Trigonal Ga6O from first principles

Ga6O was built from B6O (R-3m) by replacing B by Ga.

How was it computed?
r2SCAN: meta-GGA DFT (VASP), gave the structure
PBEsol: plane-wave DFT (VASP), relaxed for itself
MACE-MPA-0: machine-learned potential, relaxed for itself

Computing times, on virtual CPUs of a shared server
Method | k-points | Work | Runs | Total CPU time
r2SCAN (VASP) | 4×4×4 or 6×6×6 | 3 cells of 14 atoms, relaxed | 18 | 79 min
PBEsol (VASP) | 4×4×4 or 6×6×6 | 3 cells of 14 atoms, relaxed | 16 | 47 min
revTPSS (VASP) | 4×4×4 or 6×6×6 | 2 cells of 14 atoms, fixed geometry | 4 | 38 min
MACE-MPA-0 | n/a | 3 cells of 14 atoms, relaxed, some with phonons and elastic constants | 38 | under 20 s
This crystal was computed as one of a series. A total includes any relaxation, mostly from another method's geometry, and further runs for band edges, spin states, other properties or references, whose cells and meshes can differ.

What does the calculation predict?
Method | Formation energy (eV/atom) | Volume per atom (Å³) | Bulk modulus (GPa)
r2SCAN | −0.376 | 20.48 | n/a
PBEsol | −0.316 | 20.43 | n/a
MACE-MPA-0 | −0.406 | 21.23 | 41

It has no band gap in r2SCAN.

What is known of its stability?
At 0 K, MACE-MPA-0 finds no imaginary vibration at the zone centre.

Where are the atoms?
The crystal is trigonal (R-3m). Its primitive cell in extended XYZ format, in Å:
14
Lattice="3.6748 2.1217 6.128 -3.6748 2.1217 6.128 0 -4.2433 6.128" pbc="T T T"
Ga 1.626 -0.939 11.761
Ga 0 1.877 11.761
Ga -1.626 -0.939 11.761
Ga 1.626 0.939 6.623
Ga -1.626 0.939 6.623
Ga 0 -1.877 6.623
Ga -2.366 1.366 4.089
Ga 0 -2.732 4.089
Ga 2.366 1.366 4.089
Ga -2.366 -1.366 14.295
Ga 2.366 -1.366 14.295
Ga 0 2.732 14.295
O 0 0 6.864
O 0 0 11.52